Relaxed structures from a DFT study of interstitial Zn in AlN (P63mc)

They can include metastable forms and reference structures, such as a clean host or a free molecule. Learned potentials proposed many of the starting structures, and made any amorphous part.

A periodic cell (Al32N32Zn, charge +2), relaxed in r2SCAN:
65
Lattice="7.7677 2.6908 -4.9791 -1.5535 8.0724 -4.9791 7.7677 2.6908 4.9791" pbc="T T T"
N 4.687 9.93 -8.094
N 7.738 9.915 -8.093
Al 3.129 8.966 -7.468
Al 6.2 8.963 -7.448
N 7.762 6.384 -5.699
N 4.688 6.255 -5.566
N 3.097 8.955 -5.574
N 6.2 8.968 -5.565
N 9.311 8.956 -5.587
N 10.831 11.612 -5.594
Al 12.357 12.457 -5.072
Al 4.689 4.473 -4.961
Al 3.139 7.157 -4.994
Al 6.218 7.165 -4.979
Al 9.309 7.163 -4.989
Al 7.767 9.811 -4.957
Al 10.86 9.834 -4.988
Al 4.642 9.818 -4.948
Zn 7.777 3.193 -4.094
N 1.594 4.526 -3.123
N 4.662 4.472 -3.06
N 10.87 4.467 -3.066
N 6.225 7.141 -3.08
N 9.308 7.14 -3.089
N 3.108 7.161 -3.103
N 12.387 7.184 -3.061
N 4.657 9.802 -3.065
N 7.778 9.797 -3.072
N 10.881 9.873 -3.092
N 13.927 9.905 -3.117
N 7.767 4.444 -2.685
Al 3.102 3.595 -2.477
Al 1.566 6.294 -2.504
Al 4.655 6.269 -2.5
Al 10.86 6.261 -2.483
Al 3.091 8.928 -2.511
Al 6.22 8.925 -2.502
Al 9.357 8.928 -2.523
Al 12.421 8.969 -2.48
Al 7.767 6.273 -2.445
Al 6.121 3.615 -2.289
Al 9.409 3.608 -2.288
Al 0.002 1.916 -0.953
N 1.531 0.849 -0.639
N 3.081 3.563 -0.584
N 14.013 6.235 -0.636
N 4.646 6.261 -0.602
N 10.915 6.251 -0.587
N 9.389 8.928 -0.634
N 6.218 8.959 -0.602
N 7.775 6.291 -0.511
N 6.17 3.567 -0.419
N 9.346 3.564 -0.419
Al 7.855 9.755 -0.097
Al 3.088 1.777 0.009
Al 4.596 4.492 0.035
Al 7.759 4.486 0.01
Al 10.908 4.488 0.042
Al 6.181 7.166 -0.02
Al 9.375 7.159 -0.023
N 10.913 4.495 1.921
N 7.768 4.505 2.049
Al 7.765 6.449 2.334
Al 6.121 3.514 2.373
Al 9.415 3.507 2.372

A periodic cell (Al32N32Zn), relaxed in r2SCAN:
65
Lattice="7.7677 2.6908 -4.9791 -1.5535 8.0724 -4.9791 7.7677 2.6908 4.9791" pbc="T T T"
N 4.672 9.913 -8.019
N 7.779 9.909 -8.023
Al 3.116 8.96 -7.466
Al 6.216 8.959 -7.447
N 7.756 6.259 -5.696
N 4.648 6.273 -5.568
N 3.123 8.942 -5.579
N 6.231 8.931 -5.571
N 9.343 8.918 -5.578
N 10.916 11.645 -5.58
Al 12.467 12.633 -5.058
Al 6.234 7.108 -4.999
Al 9.282 7.109 -5
Al 3.097 7.164 -4.985
Al 4.662 9.775 -4.965
Al 7.797 9.766 -4.958
Al 10.872 9.861 -4.988
Zn 7.784 3.399 -3.817
N 1.573 4.504 -3.091
N 4.67 4.474 -3.082
N 10.886 4.465 -3.075
N 6.236 7.118 -3.094
N 9.281 7.128 -3.088
N 3.109 7.163 -3.088
N 12.32 7.227 -3.123
N 4.677 9.775 -3.117
N 7.777 9.772 -3.109
N 10.856 9.87 -3.09
N 13.93 9.892 -3.091
Al 3.096 3.59 -2.497
Al 1.574 6.27 -2.491
Al 4.663 6.271 -2.512
Al 10.847 6.271 -2.492
Al 3.138 8.946 -2.493
Al 6.226 8.924 -2.511
Al 9.324 8.934 -2.49
Al 12.4 8.976 -2.483
Al 7.761 6.29 -2.368
Al 6.064 3.582 -2.221
Al 9.491 3.576 -2.21
N 7.781 4.444 -2.223
N 1.735 0.859 -0.896
N 13.784 6.243 -0.91
Al -0.01 1.681 -0.833
N 3.082 3.567 -0.608
N 4.654 6.277 -0.618
N 10.842 6.279 -0.601
N 6.216 8.955 -0.63
N 9.322 8.969 -0.596
N 7.753 6.363 -0.455
N 6.103 3.533 -0.358
N 9.446 3.522 -0.352
Al 7.772 4.48 -0.174
Al 12.43 7.161 -0.051
Al 7.756 9.922 -0.088
Al 3.107 1.767 -0.048
Al 4.558 4.517 0.019
Al 10.982 4.518 0.023
Al 6.173 7.206 0.007
Al 9.329 7.206 0.014
N 7.765 4.468 1.943
N 10.97 4.534 1.86
Al 6.1 3.541 2.219
Al 9.432 3.537 2.23
Al 7.755 6.332 2.353

A periodic cell (Al32N32Zn, charge -2), relaxed in r2SCAN:
65
Lattice="7.7677 2.6908 -4.9791 -1.5535 8.0724 -4.9791 7.7677 2.6908 4.9791" pbc="T T T"
Zn 6.644 10.535 -8.361
N 4.699 9.799 -7.971
Al 3.136 8.945 -7.427
Al 6.225 8.65 -7.323
N 9.309 8.991 -5.588
N 10.909 11.718 -5.552
N 7.778 6.228 -5.529
N 4.618 6.29 -5.516
N 6.204 8.904 -5.48
N 3.115 8.981 -5.534
Al 7.751 9.946 -5.084
Al 3.075 7.197 -4.954
Al 9.305 7.174 -4.982
Al 4.655 9.884 -4.985
Al 10.881 9.911 -4.998
Al 12.554 12.641 -4.974
Al 7.823 4.324 -4.889
Al 4.635 4.51 -4.939
Al 6.221 7.096 -4.932
N -0.04 6.13 -3.532
N 3.047 7.181 -3.055
N 6.15 7.215 -3.087
N 9.305 7.239 -3.085
N 12.371 7.162 -3.066
N 4.604 9.911 -3.112
N 7.753 9.891 -3.146
N 10.872 9.88 -3.101
N 1.667 4.335 -2.987
N 4.692 4.496 -3.035
N 10.865 4.554 -3.036
N 13.871 9.634 -2.988
N 7.713 4.778 -2.942
Al 6.158 9.008 -2.606
Al 1.495 6.185 -2.515
Al 10.836 6.335 -2.453
Al 3.082 8.998 -2.465
Al 9.313 9.019 -2.549
Al 0.02 3.545 -2.44
Al 3.193 3.548 -2.413
Al 6.272 3.664 -2.425
Al 4.646 6.305 -2.45
Al 7.719 6.48 -2.4
Al 12.328 8.895 -2.427
Al 9.308 3.896 -2.221
N 1.671 0.948 -0.753
N 6.138 8.911 -0.786
N 9.368 9.001 -0.688
N 4.671 6.309 -0.561
N 13.905 6.346 -0.619
N 10.838 6.35 -0.558
N 3.137 3.606 -0.533
N 6.224 3.621 -0.543
N 7.754 6.36 -0.518
N 9.356 3.764 -0.36
Al 7.719 9.824 -0.213
Al 3.104 1.804 0.023
Al 4.659 4.526 0.039
Al 7.739 4.582 0.066
Al 10.958 4.585 0.07
Al 6.253 7.275 0.111
Al 9.258 7.276 0.12
N 7.74 4.475 1.925
N 10.989 4.499 1.921
Al 9.362 3.632 2.382
Al 6.175 3.617 2.499

A periodic cell (Al32N32Zn, charge -4), relaxed in r2SCAN:
65
Lattice="7.7677 2.6908 -4.9791 -1.5535 8.0724 -4.9791 7.7677 2.6908 4.9791" pbc="T T T"
N 8.01 9.916 -8.005
Zn 4.725 9.74 -7.925
Al 2.829 8.906 -7.3
Al 6.597 8.9 -7.269
N 10.751 11.751 -5.79
N 4.7 6.372 -5.624
N 7.88 6.242 -5.498
N 9.438 9.019 -5.526
N 2.95 8.943 -5.389
N 6.434 8.932 -5.375
Al 4.686 9.846 -5.33
Al 12.44 12.475 -5.165
Al 6.295 7.143 -4.981
Al 3.108 7.155 -4.98
Al 7.731 4.443 -4.936
Al -0.021 7.197 -4.921
Al 9.377 7.234 -4.935
Al 7.904 9.93 -4.921
Al 11.013 10.044 -4.866
N 12.445 10.852 -4.054
N 4.682 4.608 -3.153
N 4.643 9.933 -3.228
N 10.81 4.614 -3.076
N 3.193 7.212 -3.108
N 6.249 7.185 -3.101
N 12.405 7.33 -3.104
N 7.775 9.919 -3.077
N 1.688 4.498 -3.015
N 7.799 4.597 -3.047
N 9.296 7.211 -3.044
N 10.607 9.828 -2.901
N 14.329 9.836 -2.926
Al 3.08 9.042 -2.656
Al 6.201 9.021 -2.661
Al 12.46 9.366 -2.625
Al 3.243 3.582 -2.498
Al 9.312 3.625 -2.463
Al 6.221 3.738 -2.485
Al 4.705 6.344 -2.495
Al 10.887 6.398 -2.477
Al 0.196 3.522 -2.399
Al 1.734 6.305 -2.431
Al 7.77 6.34 -2.431
Al 9.187 8.937 -2.367
N 6.354 9.043 -0.819
N 4.691 6.252 -0.667
N 13.977 6.344 -0.736
N 1.532 0.915 -0.556
N 3.143 3.614 -0.59
N 9.318 3.637 -0.579
N 6.229 3.694 -0.564
N 10.876 6.354 -0.579
N 7.767 6.342 -0.543
N 9.29 8.952 -0.493
Al 12.47 7.24 -0.076
Al 7.772 4.548 0.015
Al 10.891 4.543 -0.02
Al 4.675 4.552 0.003
Al 3.037 1.856 0.056
Al 9.316 7.193 0.081
Al 6.131 7.352 0.111
N 7.79 4.489 1.891
N 10.724 4.508 1.895
Al 6.182 3.661 2.375
Al 9.257 3.576 2.525

A periodic cell (Al32N32Zn, charge -3, atomic moments summing to 0.5 μB), relaxed in r2SCAN:
65
Lattice="7.7677 2.6908 -4.9791 -1.5535 8.0724 -4.9791 7.7677 2.6908 4.9791" pbc="T T T"
N 7.955 9.872 -8.018
Zn 4.893 9.968 -7.957
Al 6.579 8.833 -7.215
N 10.733 11.749 -5.815
N 4.704 6.333 -5.588
N 3.064 8.959 -5.561
N 7.86 6.245 -5.51
N 9.432 9.015 -5.539
N 6.426 8.903 -5.343
Al 4.74 9.892 -5.282
Al 12.386 12.52 -5.225
Al 4.691 4.525 -5.015
Al 3.122 7.177 -5.012
Al 7.746 4.445 -4.938
Al 6.287 7.117 -4.931
Al -0.023 7.192 -4.941
Al 9.368 7.219 -4.945
Al 7.903 9.918 -4.92
Al 10.996 10.045 -4.864
N 12.304 11.074 -3.953
N 4.657 9.925 -3.225
N 10.816 4.571 -3.134
N 4.625 4.668 -3.113
N 3.161 7.241 -3.134
N 6.236 7.183 -3.062
N 9.294 7.181 -3.052
N 12.407 7.264 -3.083
N 7.805 9.908 -3.066
N 1.651 4.485 -3.019
N 7.791 4.61 -3.041
N 10.687 9.697 -2.93
N 14.218 9.789 -2.93
Al 3.076 9.048 -2.662
Al 6.218 9.02 -2.643
Al 3.221 3.576 -2.505
Al 9.295 3.601 -2.483
Al 10.872 6.344 -2.487
Al 4.665 6.399 -2.463
Al 12.452 9.136 -2.532
Al 10.797 11.518 -2.526
Al 0.152 3.519 -2.411
Al 6.166 3.9 -2.404
Al 1.713 6.304 -2.449
Al 7.769 6.351 -2.404
Al 9.212 8.906 -2.378
N 6.303 9.043 -0.786
N 13.976 6.349 -0.735
N 1.557 0.912 -0.568
N 3.147 3.614 -0.603
N 9.305 3.627 -0.589
N 4.666 6.307 -0.606
N 10.864 6.344 -0.583
N 6.216 3.743 -0.513
N 7.744 6.368 -0.519
N 9.3 8.966 -0.506
Al 3.102 1.831 -0.017
Al 10.873 4.537 -0.049
Al 4.648 4.57 0.027
Al 7.783 4.574 0.027
Al 9.307 7.202 0.075
Al 6.052 7.398 0.169
N 7.831 4.479 1.9
N 10.844 4.469 1.865
Al 6.213 3.643 2.372
Al 9.328 3.578 2.516

A periodic cell (Al32N32Zn, charge -1, atomic moments summing to 0.4 μB), relaxed in r2SCAN:
65
Lattice="7.7677 2.6908 -4.9791 -1.5535 8.0724 -4.9791 7.7677 2.6908 4.9791" pbc="T T T"
N 4.625 9.866 -7.983
Al 3.069 8.976 -7.443
Al 6.091 8.97 -7.219
N 7.707 9.918 -6.999
N 4.616 6.274 -5.564
N 7.742 6.254 -5.564
N 3.036 8.951 -5.551
N 10.891 11.697 -5.554
N 9.417 8.914 -5.364
N 6.065 8.91 -5.304
Al 7.744 9.882 -5.096
Al 7.803 4.398 -4.965
Al 4.641 4.498 -4.967
Al 6.173 7.087 -4.955
Al 9.316 7.097 -4.983
Al 3 7.151 -4.98
Al 4.531 9.899 -4.951
Al 10.942 9.91 -4.98
Al 12.546 12.569 -4.952
Zn -0.097 7.251 -3.872
N 4.65 4.492 -3.069
N 6.197 7.088 -3.109
N 9.302 7.086 -3.128
N 12.384 7.203 -3.064
N 4.534 9.939 -3.101
N 10.935 9.928 -3.124
N 1.553 4.506 -3.046
N 7.765 4.499 -3.015
N 10.801 4.462 -3.041
N 3.112 7.174 -3.031
N 7.743 9.88 -3.039
N 13.963 9.948 -3.049
Al 6.064 8.914 -2.768
Al 9.423 8.907 -2.775
Al -0.028 3.633 -2.469
Al 3.112 3.601 -2.465
Al 6.199 3.596 -2.481
Al 4.662 6.268 -2.463
Al 7.747 6.298 -2.473
Al 10.851 6.281 -2.475
Al 3.066 8.976 -2.46
Al 12.412 8.994 -2.474
Al 1.573 6.285 -2.345
Al 9.275 3.715 -2.209
Al 7.762 9.851 -1.002
N 1.543 1.034 -0.882
N 6.08 8.889 -0.907
N 9.433 8.891 -0.924
N 3.119 3.563 -0.574
N 6.185 3.605 -0.589
N 4.687 6.273 -0.573
N 7.748 6.34 -0.577
N 10.865 6.31 -0.585
N 13.959 6.291 -0.563
N 9.3 3.753 -0.309
Al 3.029 1.748 -0.013
Al 4.634 4.497 0.02
Al 7.671 4.577 0.038
Al 10.94 4.56 0.038
Al 6.21 7.258 -0.02
Al 9.301 7.257 -0.017
N 10.928 4.547 1.884
N 7.644 4.564 1.888
Al 9.288 3.74 2.228
Al 6.162 3.618 2.526

A periodic cell (Al32N32Zn, charge +1, atomic moments summing to 0.7 μB), relaxed in r2SCAN:
65
Lattice="7.7677 2.6908 -4.9791 -1.5535 8.0724 -4.9791 7.7677 2.6908 4.9791" pbc="T T T"
N 4.683 9.926 -8.056
N 7.761 9.915 -8.055
Al 3.126 8.964 -7.468
Al 6.211 8.958 -7.448
N 7.759 6.298 -5.691
N 4.66 6.268 -5.57
N 3.117 8.949 -5.579
N 6.22 8.946 -5.569
N 9.327 8.935 -5.582
N 10.882 11.634 -5.585
Al 12.422 12.551 -5.073
Al 6.226 7.129 -4.993
Al 9.292 7.131 -4.995
Al 3.113 7.163 -4.989
Al 4.657 9.793 -4.957
Al 7.785 9.786 -4.954
Al 10.866 9.851 -4.989
Zn 7.789 3.309 -3.918
N 1.581 4.513 -3.1
N 4.666 4.475 -3.074
N 10.882 4.467 -3.072
N 6.232 7.128 -3.092
N 9.291 7.135 -3.088
N 3.108 7.162 -3.095
N 12.347 7.206 -3.096
N 4.666 9.79 -3.095
N 7.779 9.787 -3.091
N 10.868 9.872 -3.092
N 13.933 9.895 -3.1
Al 3.1 3.593 -2.488
Al 1.571 6.281 -2.496
Al 4.661 6.272 -2.506
Al 10.849 6.268 -2.487
Al 3.118 8.936 -2.5
Al 6.222 8.923 -2.512
Al 9.34 8.932 -2.505
Al 12.409 8.973 -2.483
N 7.777 4.447 -2.407
Al 7.763 6.291 -2.395
Al 6.084 3.599 -2.249
Al 9.463 3.592 -2.239
Al -0.007 1.777 -0.913
N 1.662 0.859 -0.784
N 13.863 6.247 -0.796
N 3.083 3.57 -0.598
N 4.649 6.269 -0.611
N 10.864 6.268 -0.595
N 6.217 8.943 -0.628
N 9.348 8.951 -0.613
N 7.762 6.329 -0.475
N 6.133 3.548 -0.387
N 9.402 3.54 -0.382
Al 7.767 4.48 -0.11
Al 7.796 9.842 -0.099
Al 3.109 1.777 -0.023
Al 4.575 4.507 0.028
Al 10.949 4.507 0.032
Al 6.175 7.184 -0.002
Al 9.344 7.188 0.004
Al 12.428 7.167 -0.021
N 10.948 4.516 1.886
N 7.766 4.479 2.002
Al 6.103 3.53 2.285
Al 9.43 3.525 2.293
Al 7.761 6.378 2.35

A periodic cell (Al32N32Zn, charge +2), relaxed in r2SCAN:
65
Lattice="7.7677 2.6908 -4.9791 -1.5535 8.0724 -4.9791 7.7677 2.6908 4.9791" pbc="T T T"
N 4.664 9.875 -8.066
N 7.759 9.873 -8.064
Al 3.098 8.959 -7.456
Al 6.207 8.867 -7.363
N 4.697 6.269 -5.561
N 7.766 6.39 -5.61
N 3.111 8.968 -5.559
N 9.305 8.979 -5.569
N 10.777 11.606 -5.61
N 6.201 8.985 -5.511
Al 7.769 4.659 -5.133
Al 12.278 12.469 -5.135
Al 4.661 4.485 -4.96
Al 3.154 7.167 -4.984
Al 9.336 7.2 -4.978
Al 10.861 9.842 -4.978
Al 6.204 7.194 -4.941
Al 4.643 9.873 -4.937
Al 7.769 9.866 -4.942
Zn 7.768 2.691 -3.958
N 1.556 4.497 -3.094
N 4.633 4.501 -3.066
N 7.761 4.479 -3.087
N 10.882 4.498 -3.084
N 3.098 7.168 -3.094
N 6.215 7.171 -3.052
N 9.326 7.156 -3.086
N 12.429 7.175 -3.056
N 10.895 9.873 -3.086
N 13.974 9.854 -3.085
N 4.652 9.861 -3.034
N 7.785 9.857 -3.038
Al 3.091 3.594 -2.477
Al 1.566 6.272 -2.488
Al 4.647 6.29 -2.477
Al 7.773 6.293 -2.477
Al 10.886 6.281 -2.479
Al 3.084 8.948 -2.527
Al 9.364 8.945 -2.529
Al 6.219 8.967 -2.495
Al 12.433 8.959 -2.48
Al 6.115 3.646 -2.382
Al 9.407 3.643 -2.384
N 1.532 0.88 -0.568
N 3.101 3.589 -0.582
N 4.656 6.284 -0.582
N 7.772 6.277 -0.581
N 10.902 6.252 -0.581
N 14.012 6.262 -0.561
N 9.427 8.909 -0.637
N 6.218 8.996 -0.569
N 6.199 3.597 -0.529
N 9.3 3.592 -0.532
Al 7.926 9.778 -0.157
Al 3.109 1.802 0.004
Al 4.636 4.499 0.032
Al 7.753 4.498 0.042
Al 10.854 4.485 0.037
Al 9.352 7.14 -0.005
Al 6.209 7.171 0.003
N 7.769 4.495 1.945
N 10.879 4.487 1.927
Al 6.212 3.59 2.487
Al 9.326 3.585 2.482
Al 7.775 6.31 2.453

A periodic cell (Al32N32Zn), relaxed in r2SCAN:
65
Lattice="7.7677 2.6908 -4.9791 -1.5535 8.0724 -4.9791 7.7677 2.6908 4.9791" pbc="T T T"
N 4.683 9.863 -8.036
Al 3.096 8.991 -7.456
Al 6.099 8.938 -7.202
N 7.753 9.875 -7.025
N 4.634 6.27 -5.569
N 7.742 6.291 -5.569
N 3.045 8.963 -5.563
N 10.851 11.676 -5.568
N 6.071 8.924 -5.307
N 9.418 8.913 -5.317
Al 7.745 9.88 -5.083
Al 4.645 4.494 -4.969
Al 7.785 4.467 -5.006
Al 3.048 7.158 -5.009
Al 12.452 12.552 -5.006
Al 6.173 7.103 -4.945
Al 9.32 7.097 -4.946
Al 4.534 9.91 -4.946
Al 10.942 9.907 -4.946
Zn -0.044 7.203 -3.868
N 1.546 4.532 -3.057
N 4.651 4.491 -3.074
N 7.782 4.468 -3.057
N 10.8 4.461 -3.057
N 6.189 7.096 -3.096
N 9.3 7.094 -3.093
N 3.063 7.158 -3.056
N 12.387 7.2 -3.073
N 4.532 9.929 -3.094
N 10.935 9.926 -3.093
N 13.965 9.944 -3.058
N 7.741 9.882 -3.018
Al 6.062 8.919 -2.741
Al 9.42 8.913 -2.724
Al -0.029 3.639 -2.48
Al 3.11 3.607 -2.472
Al 6.205 3.593 -2.499
Al 4.646 6.267 -2.473
Al 7.743 6.278 -2.477
Al 10.859 6.275 -2.48
Al 3.049 8.969 -2.48
Al 12.424 8.986 -2.48
Al 9.291 3.704 -2.223
Al 1.629 6.235 -2.236
Al 7.738 9.883 -1.007
N 1.52 1.045 -0.867
N 6.069 8.925 -0.867
N 9.406 8.921 -0.849
N 3.109 3.575 -0.581
N 6.183 3.606 -0.604
N 4.673 6.284 -0.581
N 7.742 6.336 -0.584
N 10.868 6.307 -0.59
N 13.968 6.287 -0.565
N 9.289 3.736 -0.328
Al 3.029 1.762 -0.026
Al 4.633 4.502 0.01
Al 7.667 4.573 0.033
Al 10.917 4.557 0.035
Al 9.307 7.237 -0.03
Al 6.203 7.26 -0.026
N 10.931 4.547 1.883
N 7.649 4.566 1.885
Al 9.289 3.745 2.239
Al 6.164 3.617 2.516

A periodic cell (Al32N32Zn, charge -1, atomic moments summing to 0.4 μB), relaxed in r2SCAN:
65
Lattice="7.7677 2.6908 -4.9791 -1.5535 8.0724 -4.9791 7.7677 2.6908 4.9791" pbc="T T T"
Al 6.196 8.928 -8.459
N 4.499 9.905 -8.38
Al 3.127 9.011 -7.505
Zn 6.189 9.442 -6.405
N 4.689 6.333 -5.558
N 7.727 6.337 -5.575
N 9.264 9.011 -5.558
N 10.767 11.628 -5.607
N 3.105 9.023 -5.544
Al 12.3 12.631 -5.256
Al 4.664 4.523 -4.958
Al 7.746 4.533 -4.981
Al 3.127 7.205 -4.978
Al 9.286 7.206 -4.999
Al 10.851 9.885 -4.986
Al 6.209 7.221 -4.877
Al 4.524 9.968 -4.711
Al 7.862 9.952 -4.706
N 6.189 9.069 -4.56
N 0.136 7.201 -3.402
N 1.548 4.494 -3.074
N 4.671 4.462 -3.069
N 7.754 4.488 -3.109
N 10.779 4.482 -3.064
N 3.101 7.179 -3.094
N 9.316 7.192 -3.109
N 12.361 7.23 -3.066
N 10.896 9.901 -3.09
N 6.209 7.087 -2.912
N 7.884 9.946 -2.815
N 4.499 9.956 -2.819
Al 6.195 8.991 -2.633
Al 6.279 3.48 -2.48
Al 9.202 3.46 -2.478
Al 3.113 3.612 -2.478
Al 4.617 6.234 -2.501
Al 7.808 6.237 -2.507
Al 1.504 6.298 -2.534
Al 10.849 6.274 -2.481
Al 2.972 8.949 -2.47
Al 9.415 8.952 -2.471
Al 12.47 9.046 -2.511
N 1.529 1.002 -0.62
N 3.07 3.613 -0.581
N 7.846 6.239 -0.643
N 4.563 6.264 -0.644
N 10.894 6.297 -0.585
N 13.971 6.39 -0.625
N 9.424 8.932 -0.628
N 6.205 8.973 -0.56
N 6.144 3.627 -0.506
N 9.335 3.593 -0.508
Al 6.208 7.05 -0.274
Al 7.877 9.932 -0.279
Al 3.06 1.829 0.026
Al 4.592 4.529 0.024
Al 7.758 4.481 0.013
Al 10.87 4.522 0.025
Al 9.339 7.175 0.006
N 6.209 7.031 1.589
N 7.752 4.515 1.901
N 10.871 4.529 1.914
Al 6.164 3.711 2.507
Al 9.322 3.7 2.514
Al 7.715 6.346 2.458

A periodic cell (Al78N78Zn, charge +2), relaxed in r2SCAN:
157
Lattice="10.8748 2.6908 4.9791 6.2141 5.3816 -9.9581 -1.5535 8.0724 9.9581" pbc="T T T"
Zn 6.217 5.864 -9.068
N 6.216 7.156 -7.703
Al 7.852 6.321 -7.27
N 10.871 6.276 -5.536
N 4.624 6.267 -5.439
N 7.806 6.265 -5.428
Al 12.408 7.175 -4.951
Al 4.666 4.474 -4.908
Al 7.776 4.469 -4.897
Al 6.215 7.183 -4.948
Al 9.351 7.185 -4.897
N 15.57 7.23 -3.108
N 7.779 9.849 -3.061
N 10.879 9.874 -3.068
N 13.985 9.872 -3.054
N 4.669 4.475 -3.028
N 7.777 4.469 -3.011
N 6.217 7.173 -3.047
N 9.346 7.176 -3.011
N 12.438 7.181 -3.048
Al 3.115 3.595 -2.461
Al 4.664 6.282 -2.463
Al 7.768 6.279 -2.468
Al 13.991 6.287 -2.481
Al 6.22 8.961 -2.472
Al 9.335 8.976 -2.466
Al 12.419 8.984 -2.472
Al 6.216 3.578 -2.446
Al 10.889 6.274 -2.438
Al 15.452 9.014 -2.299
N 1.533 0.863 -0.625
N 3.086 3.576 -0.566
N 6.202 3.58 -0.556
N 4.654 6.276 -0.563
N 7.76 6.278 -0.572
N 14.008 6.285 -0.59
N 6.216 8.972 -0.569
N 9.331 8.976 -0.576
N 12.43 8.987 -0.578
N 7.824 11.626 -0.607
N 4.664 11.656 -0.586
N 10.883 11.661 -0.578
N 13.989 11.66 -0.568
N 10.889 6.277 -0.517
Al 6.302 12.453 -0.073
Al 3.098 1.797 0.041
Al 1.554 4.501 0.023
Al 4.649 4.485 0.022
Al 7.744 4.493 0.005
Al 10.882 4.491 0.046
Al 3.107 7.177 0.022
Al 6.207 7.174 0.017
Al 9.301 7.191 -0.015
Al 12.465 7.202 -0.009
Al 4.661 9.846 0.023
Al 7.78 9.843 0.014
Al 10.876 9.871 0.019
Al 9.347 12.556 0.017
Al 12.431 12.55 0.013
Al 13.957 9.885 0.07
N 3.108 1.795 1.935
N 1.545 4.477 1.915
N 4.651 4.485 1.922
N 7.742 4.493 1.908
N 3.107 7.178 1.919
N 6.208 7.183 1.917
N 9.276 7.224 1.876
N 12.477 7.22 1.879
N 4.659 9.877 1.919
N 7.747 9.896 1.911
N 10.868 9.866 1.921
N 12.417 12.538 1.913
N 15.533 12.545 1.928
N 6.183 12.615 1.875
N 9.312 12.563 1.917
N 13.98 9.882 1.951
N 10.877 4.51 2.069
Al 9.223 3.519 2.399
Al 10.875 6.475 2.371
Al 3.104 3.597 2.519
Al 6.193 3.588 2.51
Al 1.559 6.276 2.505
Al 4.659 6.282 2.506
Al 7.755 6.292 2.499
Al 3.109 8.965 2.506
Al 6.212 8.972 2.512
Al 9.298 9.006 2.511
Al 12.435 9.001 2.524
Al 4.663 11.639 2.541
Al 7.764 11.676 2.511
Al 10.863 11.655 2.514
Al 13.977 11.665 2.524
Al 12.392 14.316 2.478
Al 9.326 14.352 2.522
Al 10.875 4.617 4.048
N 10.874 6.394 4.285
N 0.005 3.605 4.442
N 3.117 3.579 4.418
N 6.235 3.584 4.413
N 9.343 3.553 4.352
N 1.57 6.273 4.404
N 4.674 6.278 4.403
N 7.785 6.269 4.399
N 3.119 8.971 4.401
N 6.22 8.972 4.41
N 9.309 8.983 4.41
N 12.424 8.98 4.418
N 4.667 11.67 4.422
N 7.755 11.67 4.408
N 10.854 11.654 4.415
N 13.974 11.669 4.422
N 12.372 14.31 4.382
Al 13.899 15.143 4.903
Al 1.565 4.48 5.005
Al 4.67 4.49 4.995
Al 7.777 4.491 5.01
Al 3.123 7.176 4.986
Al 6.223 7.175 4.993
Al 9.315 7.194 4.992
Al 1.581 9.875 4.978
Al 4.669 9.861 5.005
Al 7.763 9.875 5.009
Al 10.866 9.867 5.009
Al 12.404 12.525 5.006
Al 9.312 12.557 5.017
N 0.014 7.132 6.878
N 3.119 7.181 6.886
N 6.225 7.178 6.892
N 9.333 7.171 6.886
N 1.578 9.877 6.881
N 4.668 9.867 6.901
N 7.772 9.873 6.915
N 10.878 9.873 6.915
N 9.324 12.558 6.927
N 12.43 12.567 6.907
Al 0.1 8.899 7.38
Al 1.594 6.248 7.451
Al 4.672 6.283 7.481
Al 7.772 6.291 7.491
Al 10.874 6.292 7.521
Al 3.127 8.967 7.486
Al 6.217 8.967 7.486
Al 9.325 8.965 7.485
Al 7.778 11.657 7.525
Al 10.876 11.662 7.508
N 3.085 8.967 9.388
N 6.202 8.965 9.387
N 9.321 8.96 9.386
N 10.875 11.662 9.435
N 7.778 11.662 9.45
Al 10.885 9.837 9.95
Al 9.324 7.169 9.989
Al 7.763 9.838 9.957
Al 4.648 9.863 9.976
N 7.756 9.82 11.864
N 4.652 9.867 11.875
Al 9.325 8.942 12.439
